Relaxed structures: SrRu2SnO6

In SrRu2SnO6, every Sn atom was replaced by Zr, Nb or Hf. Each began in the structure of SrRu2SnO6, and the atoms and the lattice relaxed within its symmetry.

SrRu2SnO6 (Fm-3m), spin-polarized, unstable to distortion according to a learned potential, relaxed in PBEsol (VASP):
{"group": "Fm-3m", "cell": {"a": 7.824}, "sites": [["O", "24d", 0, 0.25, 0.25], ["Ru", "8c", 0.25, 0.25, 0.25], ["Sn", "4b", 0, 0, 0.5], ["Sr", "4a", 0, 0, 0]]}
